Mn9PtNi2 (P4/mmm)

Mn9PtNi2 was derived from Fe9PtNi2 (P4/mmm; itself made from Fe3Ni by substitution) by replacing Fe by Mn.

How was it computed?
The geometry is from PBEsol (VASP, 500 eV cutoff) under symmetry constraints. Values from the machine-learned potential PET-OMat-S follow a separate relaxation.

Computing times, on virtual CPUs of a shared server
Method | k-points | One run
PBEsol (VASP) | 8×8×3 | 7.8 min on 16 CPUs
PET-OMat-S | n/a | under 1 s on 1 CPU
One run is the wall time to compute the 12-atom cell from scratch, at fixed geometry with those k-points, plus any analysis of its bands, orbitals and charges, which differs between methods.

The cell's proportions changed by 28% as it relaxed. The last PBEsol run on this cell left a force of 0.12 eV/Å and a stress of 11.1 GPa, so it isn't at rest in the electronic state that this run found. That state may be a false one, with values that are far off. The density of states is a broadened average over interpolated bands, and can be 20% or more from the value at the Fermi level itself. The formation energy's elemental references include antiferromagnetic fcc Mn. Bulk Mn9PtNi2 was computed with parallel spins. At its relaxed geometry under PBEsol, one antiparallel start ends about 55 meV per magnetic atom lower, so the moment, gap and stability given are not the ground state's.

Where are the atoms?
The crystal is tetragonal (P4/mmm). Its primitive cell in POSCAR format:
Mn9PtNi2
1.0
3.5525 0 0
0 3.5525 0
0 0 10.5955
Mn Ni Pt
9 2 1
Direct
0 0.5 0.8235
0.5 0.5 0.663
0.5 0 0.8235
0 0.5 0.1765
0.5 0.5 0
0.5 0 0.1765
0 0.5 0.5
0.5 0.5 0.337
0.5 0 0.5
0 0 0.6615
0 0 0.3385
0 0 0

What does the calculation predict?
Property | PBEsol | PET-OMat-S
Formation energy (eV/atom) | −0.007 | −0.102
Spin moment per atom (μB) | 0.20 | n/a
Volume per atom (Å³) | 11.14 | 11.85
Bulk modulus (GPa) | n/a | 147
Density of states within 0.4 eV of E_F (states/eV per atom) | 1.41 | n/a

It has no band gap in PBEsol, and the states at the Fermi level are mainly Mn d. In GPAW, PBEsol gives a formation energy of −0.094 eV/atom and a density of states within 0.4 eV of E_F of 0.88 states/eV per atom.

What is known of its stability?
At 0 K, PET-OMat-S finds no imaginary vibration in a supercell of 48 atoms.